Computed properties of Hf8V3CrIr4 (Pm-3m)

Hf8V3CrIr4 was modelled from Ti2CrIr (Fm-3m) by replacing 75% of the Cr by V in an ordered pattern, then replacing Ti by Hf.

How was it computed?
VASP relaxed the cell in r2SCAN, with PBE PAW potentials (V_sv, Cr, Hf_pv, Ir), a 500 eV cutoff, Gaussian smearing of 0.1 eV. A copy was also relaxed with PBEsol (VASP) and the machine-learned potential PET-OMat-S.

Computing times, on virtual CPUs of a shared Intel Xeon server
Method | k-points | One run
r2SCAN (VASP) | 6×6×6 | not given
r2SCAN (GPAW) | 6×6×6 | 9.7 min on 8 CPUs
PBEsol (VASP) | 6×6×6 | not given
PET-OMat-S | n/a | under 1 s on 1 CPU
PBEsol+DMFT (w2dynamics) | 6×6×6 | not given
One run is the wall time to compute the 16-atom cell from scratch, at fixed geometry with those k-points, plus any analysis of its bands, orbitals and charges, which differs between methods. DMFT's k-points and times are for primitive cells, which can have fewer atoms, and one run covers its bands and all the iterations of its loop.

r2SCAN tends to overstate a metal's moments. Bulk Hf8V3CrIr4 was computed with parallel spins. At its relaxed geometry under PBEsol, one antiparallel start ends about 30 meV per magnetic atom higher, and no other order was tried. That test may not hold for r2SCAN, which finds much larger moments.

Where are the atoms?
data_Hf8V3CrIr4
_symmetry_space_group_name_H-M 'Pm-3m'
_symmetry_Int_Tables_number 221
_cell_length_a 6.518
_cell_length_b 6.518
_cell_length_c 6.518
_cell_angle_alpha 90
_cell_angle_beta 90
_cell_angle_gamma 90
loop_
_atom_site_label
_atom_site_fract_x
_atom_site_fract_y
_atom_site_fract_z
Hf1 0.2547 0.2547 0.2547
V1 0 0 0.5
Cr1 0.5 0.5 0.5
Ir1 0 0.5 0.5
Ir2 0 0 0

What does the calculation predict?
Method | Formation energy (eV/atom) | Spin moment per atom (μB) | Volume per atom (Å³) | Bulk modulus (GPa)
r2SCAN | −0.614 | 0.43 | 17.31 | n/a
PBEsol | −0.487 | 0.38 | 16.75 | n/a
PET-OMat-S | −0.466 | n/a | 17.22 | 171

It has no band gap in r2SCAN, and the states at the Fermi level are mainly Hf d and V d. Dynamical mean-field theory (PBEsol+DMFT in w2dynamics; U = 4.5 eV and J = 0.7 eV on Cr d; U = 4.9 eV and J = 0.64 eV on V d) describes the paramagnet at 600 K. Such results depend on U and J. The paramagnet is a bad metal, in which d electrons of V scatter too strongly to form quasiparticles, so it has no mass enhancement. It has unscreened d moments of up to 2.0 μB.

What is known of its stability?
At 0 K, PET-OMat-S finds no imaginary vibration at the zone centre.